Crystal record: B2CV6 (R-3)

B2CV6 was modelled from CV2 (P-3m1) by replacing 66.7% of the C by B in an ordered pattern.

How was it computed?
We optimised the atoms and lattice with plane-wave r2SCAN in VASP, keeping the symmetry. We then ran the hybrid HSE06 (VASP) and RPA@r2SCAN (VASP) on the result. For comparison we relaxed it with PBEsol (Quantum ESPRESSO).

Computing times, on virtual CPUs of a shared Intel Xeon server
Method | k-points | One run
r2SCAN (VASP) | 7×7×7 | not given
r2SCAN (GPAW) | 7×7×7 | 2.9 min on 8 CPUs
PBEsol (Quantum ESPRESSO) | 7×7×7 | not given
SCAN (VASP) | 7×7×7 | not given
r2SCAN-L (VASP) | 7×7×7 | not given
HSE06 (VASP) | 6×6×6 | not given
RPA@r2SCAN (VASP) | n/a | not given
One run is the wall time to compute the 9-atom cell from scratch, at fixed geometry with those k-points, plus any analysis of its bands, orbitals and charges, which differs between methods. HSE06 (VASP) takes its exact exchange from every second k-point along each axis. The RPA's time for a cell covers about twenty starts of its program, on the primitive cell and several k-meshes, which count as one run.

A machine-learned potential finds that this structure, once disturbed, distorts and gains at least 11 meV per atom. The formation energy's elemental references include diamond-cubic C. The RPA's numerical error is about 5 meV per atom in a crystal with a clear gap and 15 in one without, or at times three times that, so it doesn't resolve smaller differences. HSE06 tends to make a metal's bands too wide and its moments too large, so a GGA is often nearer to measurement. The density of states is a broadened average over interpolated bands, and can be 20% or more from the value at the Fermi level itself.

Where are the atoms?
Trigonal, R-3 (No. 148, hexagonal axes), with a = 5.049 Å, c = 13.650 Å
B 6c (0, 0, 0.3333)
C 3a (0, 0, 0)
V 18f (0.3409, 0.0073, 0.2452)

What does the calculation predict?
Property | r2SCAN | HSE06 | PBEsol | RPA@r2SCAN
Formation energy (eV/atom) | −0.347 | n/a | −0.295 | −0.274
Volume per atom (Å³) | 11.16 | n/a | 10.92 | n/a
Density of states within 0.4 eV of E_F (states/eV per atom) | 0.71 | 0.51 | 0.77 | n/a

It has no band gap in r2SCAN, and the states at the Fermi level are mainly V d. It has none in HSE06 either.

What is known of its stability?
At 0 K, the machine-learned potential PET-MAD-S 1.6 finds no imaginary vibration in a supercell of 72 atoms.